Relaxed structures: Sr6SnGeO2

In Sr6SnGeO2, a fraction x of the Sr atoms was replaced by Ca. Every composition used one cell of 10 atoms with 6 of these sites, and the atoms and the lattice relaxed.

Sr6SnGeO2 (P4/mmm), relaxed in PBEsol:
{"group": "P4/mmm", "cell": {"a": 7.138, "c": 5.042}, "sites": [["Ge", "1a", 0, 0, 0], ["O", "2e", 0, 0.5, 0.5], ["Sn", "1c", 0.5, 0.5, 0], ["Sr", "2f", 0, 0.5, 0], ["Sr", "4k", 0.2468, 0.2468, 0.5]]}
